Relaxed structures: BaVS3

The outermost plane of S on both faces of a (110) film of BaVS3 was replaced by O, Se or Te. The film has 20 atoms in its cell. They relaxed, at the in-plane lattice that an earlier step gave it.

A (110) film of BaVS3, about 11 Å thick, spin-polarized, relaxed in PBEsol:
20
Lattice="5.4942 0 0 0 6.6197 0 0 0 22.5517" pbc="T T F"
S 1.278 1.63 6.456
Ba 1.384 4.94 6.904
S 4.143 3.291 7.43
S 4.143 6.59 7.43
V 2.741 1.63 8.084
V 5.453 1.631 8.601
S 1.443 0.034 9.391
S 1.444 3.227 9.391
S 4.067 1.631 10.322
Ba 4.122 4.94 10.334
Ba 1.375 1.631 12.218
S 1.32 4.941 12.23
S 4.191 3.344 13.161
S 4.191 6.538 13.161
V 2.706 4.941 13.951
V 5.488 4.941 14.467
S 1.396 3.281 15.122
S 1.396 6.601 15.122
Ba 4.131 1.631 15.648
S 4.025 4.941 16.096

A (110) film of BaVS3, about 11 Å thick, with O for the outermost S, spin-polarized, relaxed in PBEsol:
20
Lattice="5.4942 0 0 0 6.6197 0 0 0 22.6405" pbc="T T F"
O 1.385 1.905 7.049
Ba 1.385 4.623 6.971
S 4.167 0.027 7.327
S 4.144 3.248 7.441
V 2.653 1.563 8.162
V 5.478 1.615 8.591
S 1.396 6.531 9.328
S 1.429 3.172 9.592
S 4.052 1.585 10.287
Ba 4.129 4.953 10.299
Ba 1.382 1.618 12.342
S 1.305 4.986 12.354
S 4.177 3.399 13.048
S 4.143 0.04 13.313
V 2.73 4.956 14.05
V 5.4 5.008 14.478
S 1.397 3.324 15.199
S 1.42 6.544 15.314
O 4.132 4.666 15.591
Ba 4.132 1.948 15.67

A (110) film of BaVS3, about 11 Å thick, with Se for the outermost S, spin-polarized, relaxed in PBEsol:
20
Lattice="5.4942 0 0 0 6.6197 0 0 0 22.6405" pbc="T T F"
Se 1.272 1.631 6.337
Ba 1.382 4.942 6.928
S 4.151 3.294 7.488
S 4.148 6.583 7.494
V 2.766 1.633 8.143
V 5.435 1.627 8.662
S 1.441 0.04 9.424
S 1.44 3.22 9.421
S 4.064 1.632 10.386
Ba 4.119 4.94 10.379
Ba 1.372 1.632 12.261
S 1.317 4.939 12.254
S 4.187 3.352 13.219
S 4.188 6.531 13.217
V 2.688 4.944 13.979
V 0.019 4.938 14.497
S 1.401 6.608 15.146
S 1.404 3.277 15.152
Ba 4.13 1.629 15.713
Se 4.019 4.941 16.304

A (110) film of BaVS3, about 11 Å thick, with Te for the outermost S, spin-polarized, relaxed in PBEsol:
20
Lattice="5.4942 0 0 0 6.6197 0 0 0 22.6405" pbc="T T F"
Te 1.252 1.632 6.084
Ba 1.38 4.942 6.907
S 4.169 3.285 7.489
S 4.167 6.593 7.493
V 2.805 1.633 8.194
V 5.418 1.629 8.686
S 1.427 0.043 9.419
S 1.427 3.218 9.417
S 4.051 1.632 10.408
Ba 4.121 4.94 10.364
S 1.304 4.939 12.232
Ba 1.374 1.631 12.277
S 4.174 3.354 13.223
S 4.174 6.528 13.222
V 2.671 4.942 13.955
V 0.058 4.939 14.446
S 1.42 6.598 15.148
S 1.422 3.286 15.152
Ba 4.127 1.629 15.734
Te 3.999 4.94 16.556
